Relaxed structures: RhCoP

Films of RhCoP were cut with (100) or (101) faces. Each has the bulk's composition, and bare surfaces. Indices refer to the conventional cell of the ordered crystal (P4/nmm). The in-plane lattice was held at the bulk's, and all atoms relaxed.

RhCoP (P4/nmm), relaxed in PBEsol:
{"group": "P4/nmm", "origin": 2, "cell": {"a": 3.494, "c": 5.7}, "sites": [["Co", "2a", 0.25, 0.75, 0], ["P", "2c", 0.25, 0.25, 0.2367], ["Rh", "2c", 0.25, 0.25, 0.6289]]}

The (100) surface of RhCoP (P4/nmm), 8.8 Å film, relaxed in r2SCAN:
15
Lattice="3.5148 0 0 0 5.7074 0 0 0 20.0196" pbc="T T F"
Co 1.757 0.1 6.505
P 0 1.364 6.537
Rh 0 3.609 6.74
P 1.757 4.341 8.162
Co 0 0.018 8.272
Rh 1.757 2.053 8.257
P 0 1.323 10.01
Rh 0 3.551 10.01
Co 1.757 5.632 10.01
Co 0 0.018 11.748
Rh 1.757 2.053 11.763
P 1.757 4.341 11.857
Rh 0 3.609 13.28
Co 1.757 0.1 13.515
P 0 1.364 13.483

The (100) surface of RhCoP (P4/nmm), 8.8 Å film, relaxed in PBEsol:
15
Lattice="3.4938 0 0 0 5.7003 0 0 0 20.0196" pbc="T T F"
Co 1.747 0.087 6.515
P 0 1.367 6.544
Rh 0 3.605 6.779
P 1.747 4.332 8.185
Co 0 0.025 8.276
Rh 1.747 2.04 8.278
P 0 1.333 10.01
Rh 0 3.562 10.01
Co 1.747 5.626 10.01
Co 0 0.025 11.743
Rh 1.747 2.04 11.742
P 1.747 4.332 11.835
Rh 0 3.605 13.241
Co 1.747 0.087 13.504
P 0 1.367 13.475

The (101) surface of RhCoP (P4/nmm), 9.0 Å film, spin-polarized, relaxed in r2SCAN:
18
Lattice="6.7029 0 0 0 3.5148 0 0 0 21.2482" pbc="T T F"
Rh 0.703 0 6.749
Co 4.785 0 6.866
P 6.046 1.757 7.387
P 2.75 0 7.689
Co 3.974 1.757 8.363
Rh 1.252 1.757 8.814
Rh 5.693 0 9.51
Co 3.016 0 9.867
P 4.207 1.757 10.573
P 0.941 0 10.675
Co 2.133 1.757 11.382
Rh 6.158 1.757 11.738
Rh 3.896 0 12.434
Co 1.174 0 12.885
P 2.398 1.757 13.559
P 5.805 0 13.861
Co 0.363 1.757 14.382
Rh 4.445 1.757 14.499

The (101) surface of RhCoP (P4/nmm), 9.0 Å film, spin-polarized, relaxed in PBEsol:
18
Lattice="6.6858 0 0 0 3.4938 0 0 0 21.2482" pbc="T T F"
Rh 0.724 0 6.793
Co 4.804 0 6.932
P 6.017 1.747 7.406
P 2.772 0 7.697
Co 3.949 1.747 8.396
Rh 1.221 1.747 8.845
Rh 5.694 0 9.49
Co 3.014 0 9.878
P 4.197 1.747 10.588
P 0.938 0 10.661
Co 2.121 1.747 11.37
Rh 6.127 1.747 11.759
Rh 3.914 0 12.403
Co 1.186 0 12.852
P 2.363 1.747 13.551
P 5.804 0 13.842
Co 0.331 1.747 14.316
Rh 4.411 1.747 14.455
